Relaxed structures: Cu2B2S3Se

A uniaxial stress strained Cu2B2S3Se along [100]. Positive strain is tensile. Indices refer to the conventional cell of the ordered crystal (Pc). On the tetragonal axes of the simpler crystal in which S and Se aren't told apart, [100] is of the type <111>. The atoms and the rest of the lattice relaxed, so that the only stress is the imposed one.

Cu2B2S3Se (Pc), relaxed in r2SCAN (VASP):
{"group": "Pc", "cell": {"a": 5.785, "b": 7.167, "c": 5.855, "beta": 104.03}, "sites": [["B", "2a", 0.2648, 0.3629, 0.0092], ["B", "2a", 0.7651, 0.1235, 0.0077], ["Cu", "2a", 0.2716, 0.1136, 0.4976], ["Cu", "2a", 0.7356, 0.3731, 0.4965], ["S", "2a", 0.1116, 0.1477, 0.1056], ["S", "2a", 0.6091, 0.3448, 0.1019], ["S", "2a", 0.6677, 0.0953, 0.661], ["Se", "2a", 0.1562, 0.3959, 0.6493]]}

Cu2B2S3Se (Pc), relaxed in AM05+U (VASP):
{"group": "Pc", "cell": {"a": 5.741, "b": 7.146, "c": 5.811, "beta": 103.64}, "sites": [["B", "2a", 0.2648, 0.3625, 0.0091], ["B", "2a", 0.7653, 0.1232, 0.0079], ["Cu", "2a", 0.2723, 0.114, 0.4969], ["Cu", "2a", 0.7347, 0.3736, 0.497], ["S", "2a", 0.1117, 0.1472, 0.1054], ["S", "2a", 0.6092, 0.3443, 0.1022], ["S", "2a", 0.6679, 0.0955, 0.6618], ["Se", "2a", 0.1559, 0.396, 0.6484]]}

Cu2B2S3Se (Pc), -3% uniaxial strain along [100], relaxed in r2SCAN (VASP):
{"group": "Pc", "cell": {"a": 5.612, "b": 7.247, "c": 5.85, "beta": 102.56}, "sites": [["B", "2a", 0.2648, 0.3629, 0.0097], ["B", "2a", 0.7657, 0.1229, 0.0091], ["Cu", "2a", 0.2686, 0.1182, 0.4939], ["Cu", "2a", 0.7298, 0.3688, 0.4927], ["S", "2a", 0.1152, 0.1468, 0.1052], ["S", "2a", 0.6124, 0.3451, 0.1013], ["S", "2a", 0.6691, 0.0937, 0.6647], ["Se", "2a", 0.1562, 0.3979, 0.6523]]}

Cu2B2S3Se (Pc), -3% uniaxial strain along [100], relaxed in PBEsol (GPAW):
{"group": "Pc", "cell": {"a": 5.591, "b": 7.196, "c": 5.829, "beta": 102.79}, "sites": [["B", "2a", 0.2645, 0.3628, 0.0094], ["B", "2a", 0.766, 0.1232, 0.009], ["Cu", "2a", 0.2697, 0.1189, 0.494], ["Cu", "2a", 0.7281, 0.3682, 0.4927], ["S", "2a", 0.1161, 0.1461, 0.1058], ["S", "2a", 0.6129, 0.3461, 0.1013], ["S", "2a", 0.6696, 0.0938, 0.665], ["Se", "2a", 0.1548, 0.3977, 0.6516]]}

Cu2B2S3Se (Pc), -1.5% uniaxial strain along [100], relaxed in r2SCAN (VASP):
{"group": "Pc", "cell": {"a": 5.7, "b": 7.204, "c": 5.854, "beta": 103.34}, "sites": [["B", "2a", 0.2649, 0.3628, 0.0096], ["B", "2a", 0.7653, 0.1232, 0.0083], ["Cu", "2a", 0.2697, 0.1159, 0.4955], ["Cu", "2a", 0.7333, 0.3713, 0.4947], ["S", "2a", 0.1132, 0.1472, 0.1054], ["S", "2a", 0.6107, 0.3449, 0.1018], ["S", "2a", 0.6682, 0.0946, 0.6627], ["Se", "2a", 0.1564, 0.3969, 0.6509]]}

Cu2B2S3Se (Pc), -1.5% uniaxial strain along [100], relaxed in PBEsol (GPAW):
{"group": "Pc", "cell": {"a": 5.678, "b": 7.154, "c": 5.831, "beta": 103.59}, "sites": [["B", "2a", 0.2647, 0.3627, 0.0093], ["B", "2a", 0.7657, 0.1234, 0.0082], ["Cu", "2a", 0.271, 0.1164, 0.4958], ["Cu", "2a", 0.7315, 0.3712, 0.4949], ["S", "2a", 0.114, 0.1466, 0.1059], ["S", "2a", 0.6111, 0.3456, 0.1019], ["S", "2a", 0.6687, 0.0949, 0.6628], ["Se", "2a", 0.1551, 0.3967, 0.65]]}

Cu2B2S3Se (Pc), +1.5% uniaxial strain along [100], relaxed in r2SCAN (VASP):
{"group": "Pc", "cell": {"a": 5.873, "b": 7.134, "c": 5.855, "beta": 104.68}, "sites": [["B", "2a", 0.2645, 0.3626, 0.009], ["B", "2a", 0.7647, 0.1234, 0.0071], ["Cu", "2a", 0.2737, 0.1124, 0.4992], ["Cu", "2a", 0.7381, 0.3757, 0.4986], ["S", "2a", 0.1101, 0.1477, 0.1053], ["S", "2a", 0.6075, 0.3443, 0.1022], ["S", "2a", 0.6671, 0.0964, 0.6594], ["Se", "2a", 0.156, 0.3952, 0.6479]]}

Cu2B2S3Se (Pc), +1.5% uniaxial strain along [100], relaxed in PBEsol (GPAW):
{"group": "Pc", "cell": {"a": 5.851, "b": 7.084, "c": 5.832, "beta": 104.94}, "sites": [["B", "2a", 0.2646, 0.3625, 0.0093], ["B", "2a", 0.7649, 0.1237, 0.0072], ["Cu", "2a", 0.2742, 0.1126, 0.4989], ["Cu", "2a", 0.7376, 0.3753, 0.4986], ["S", "2a", 0.1104, 0.1473, 0.1058], ["S", "2a", 0.6077, 0.3449, 0.1024], ["S", "2a", 0.667, 0.0966, 0.6594], ["Se", "2a", 0.1551, 0.3949, 0.6473]]}

Cu2B2S3Se (Pc), +3% uniaxial strain along [100], relaxed in r2SCAN (VASP):
{"group": "Pc", "cell": {"a": 5.96, "b": 7.104, "c": 5.855, "beta": 105.26}, "sites": [["B", "2a", 0.2641, 0.3624, 0.009], ["B", "2a", 0.764, 0.1235, 0.0067], ["Cu", "2a", 0.2757, 0.1112, 0.5005], ["Cu", "2a", 0.7408, 0.3776, 0.5002], ["S", "2a", 0.1088, 0.1477, 0.1051], ["S", "2a", 0.6061, 0.3441, 0.1023], ["S", "2a", 0.6664, 0.0973, 0.6582], ["Se", "2a", 0.1558, 0.3945, 0.6468]]}

Cu2B2S3Se (Pc), +3% uniaxial strain along [100], relaxed in PBEsol (GPAW):
{"group": "Pc", "cell": {"a": 5.938, "b": 7.055, "c": 5.832, "beta": 105.55}, "sites": [["B", "2a", 0.2644, 0.3623, 0.0094], ["B", "2a", 0.7643, 0.1238, 0.0068], ["Cu", "2a", 0.2761, 0.1111, 0.5002], ["Cu", "2a", 0.7405, 0.3771, 0.5003], ["S", "2a", 0.1089, 0.1475, 0.1055], ["S", "2a", 0.6063, 0.3446, 0.1024], ["S", "2a", 0.6662, 0.0975, 0.6581], ["Se", "2a", 0.155, 0.3941, 0.6461]]}

Cu2B2S3Se (Pc), +3% uniaxial strain along [100], relaxed in AM05+U (VASP):
{"group": "Pc", "cell": {"a": 5.913, "b": 7.077, "c": 5.816, "beta": 104.95}, "sites": [["B", "2a", 0.2645, 0.3621, 0.0092], ["B", "2a", 0.7644, 0.1236, 0.007], ["Cu", "2a", 0.2755, 0.111, 0.4998], ["Cu", "2a", 0.7404, 0.3771, 0.5001], ["S", "2a", 0.1085, 0.1475, 0.1052], ["S", "2a", 0.6061, 0.3439, 0.1023], ["S", "2a", 0.6666, 0.0971, 0.659], ["Se", "2a", 0.1557, 0.3944, 0.6462]]}

Cu2B2S3Se (Pc), +3% uniaxial strain along [100], other dimensions held, relaxed in r2SCAN (VASP):
{"group": "Pc", "cell": {"a": 5.96, "b": 7.168, "c": 5.866, "beta": 104.45}, "sites": [["B", "2a", 0.2642, 0.3624, 0.009], ["B", "2a", 0.764, 0.1234, 0.0066], ["Cu", "2a", 0.2752, 0.1112, 0.5008], ["Cu", "2a", 0.7407, 0.3775, 0.4996], ["S", "2a", 0.1084, 0.1482, 0.1048], ["S", "2a", 0.6058, 0.3436, 0.1018], ["S", "2a", 0.6669, 0.0968, 0.6587], ["Se", "2a", 0.1566, 0.395, 0.6477]]}

Cu2B2S3Se (Pc), +3% uniaxial strain along [100], other dimensions held, relaxed in PBEsol (GPAW):
{"group": "Pc", "cell": {"a": 5.938, "b": 7.118, "c": 5.842, "beta": 104.7}, "sites": [["B", "2a", 0.2645, 0.3623, 0.0093], ["B", "2a", 0.7643, 0.1237, 0.0067], ["Cu", "2a", 0.2756, 0.1111, 0.5003], ["Cu", "2a", 0.7404, 0.3769, 0.4996], ["S", "2a", 0.1087, 0.1479, 0.1054], ["S", "2a", 0.6061, 0.3443, 0.1021], ["S", "2a", 0.6666, 0.0971, 0.6584], ["Se", "2a", 0.1557, 0.3945, 0.647]]}
